Relaxed structures: ScGaO3

In ScGaO3, every Ga atom was replaced by Al, Y or In. Each began in the structure of ScGaO3, and the atoms and the lattice relaxed within its symmetry.

ScYO3 (C2/m), relaxed in PBEsol (VASP):
{"group": "C2/m", "cell": {"a": 12.061, "b": 3.28, "c": 6.991, "beta": 105.22}, "sites": [["O", "4i", 0.0141, 0.5, 0.7903], ["O", "4i", 0.16, 0, 0.5217], ["O", "4i", 0.2149, 0, 0.1561], ["Sc", "4i", 0.1535, 0.5, 0.3402], ["Y", "4i", 0.1314, 0, 0.8276]]}

ScInO3 (C2/m), relaxed in PBEsol (VASP):
{"group": "C2/m", "cell": {"a": 11.983, "b": 3.213, "c": 6.82, "beta": 106.32}, "sites": [["In", "4i", 0.136, 0, 0.8232], ["O", "4i", 0.0227, 0.5, 0.7898], ["O", "4i", 0.1602, 0, 0.5231], ["O", "4i", 0.2078, 0, 0.1494], ["Sc", "4i", 0.1489, 0.5, 0.3306]]}

ScAlO3 (C2/m), held on the lattice of ScGaO3, relaxed in PBEsol (VASP):
{"group": "C2/m", "cell": {"a": 12.801, "b": 3.165, "c": 5.941, "beta": 102.34}, "sites": [["Al", "4i", 0.0894, 0, 0.7913], ["O", "4i", 0.0183, 0.5, 0.746], ["O", "4i", 0.1501, 0, 0.0914], ["O", "4i", 0.1717, 0, 0.5774], ["Sc", "4i", 0.1522, 0.5, 0.3132]]}
